Computed properties of HfNi2Si2 (P4/nmm)

The starting structure is a calculated one from the Alexandria database (agm002356476).

How was it computed?
Structure relaxed by r2SCAN in our DFT code. Also run on that structure: the hybrid HSE06 (our DFT code). Relaxed separately: PBEsol (our DFT code) and the machine-learned potential PET-OMat-S.

Computing times, on virtual CPUs of a shared AMD EPYC server
Method | k-points | One run
r2SCAN (our DFT code) | 8×8×3 | 41 s on 1 CPU
r2SCAN (VASP) | 8×8×3 | not given
PBEsol (our DFT code) | 8×8×3 | 25 s on 1 CPU
r2SCAN (our DFT code, second run) | 8×8×3 | 20 s on 1 CPU
HSE06 (our DFT code) | 8×8×3 | 65 s on 4 CPUs
HISS (our DFT code) | 8×8×3 | 55 s on 4 CPUs
PET-OMat-S | n/a | under 1 s on 1 CPU
One run is the wall time to compute the 10-atom cell from scratch, at fixed geometry with those k-points, plus any analysis of its bands, orbitals and charges, which differs between methods.

The properties listed below are for a state with no moment on Ni. HSE06 tends to make a metal's bands too wide and its moments too large, so a GGA is often nearer to measurement. The density of states is a broadened average over interpolated bands, and can be 20% or more from the value at the Fermi level itself.

Where are the atoms?
Tetragonal, P4/nmm (No. 129, origin choice 1), with a = 3.698 Å, c = 9.723 Å
Si 2b (0, 0, 1/2), 2c (0, 1/2, 0.136)
Ni 2a (0, 0, 0), 2c (0, 1/2, 0.364)
Hf 2c (1/2, 0, 0.241)

What does the calculation predict?
Property | r2SCAN | HSE06 | PBEsol | PET-OMat-S
Formation energy (eV/atom) | −0.767 | n/a | −0.826 | −0.746
Volume per atom (Å³) | 13.29 | n/a | 13.19 | 13.55
Bulk modulus (GPa) | n/a | n/a | 193 | 171
Density of states at E_F (states/eV per atom) | 0.40 | 0.30 | 0.44 | n/a
Shear modulus (GPa) | n/a | n/a | 72 | 68
Debye temperature from elasticity (K) | n/a | n/a | 402 | 394
Highest phonon at Γ (cm⁻¹) | n/a | n/a | 456 | 446

It has no band gap in r2SCAN, and the states at the Fermi level are mainly Ni d and Hf d. It has none in HSE06 or HISS either.

What is known of its stability?
At 0 K, PBEsol finds no imaginary vibration at the zone centre.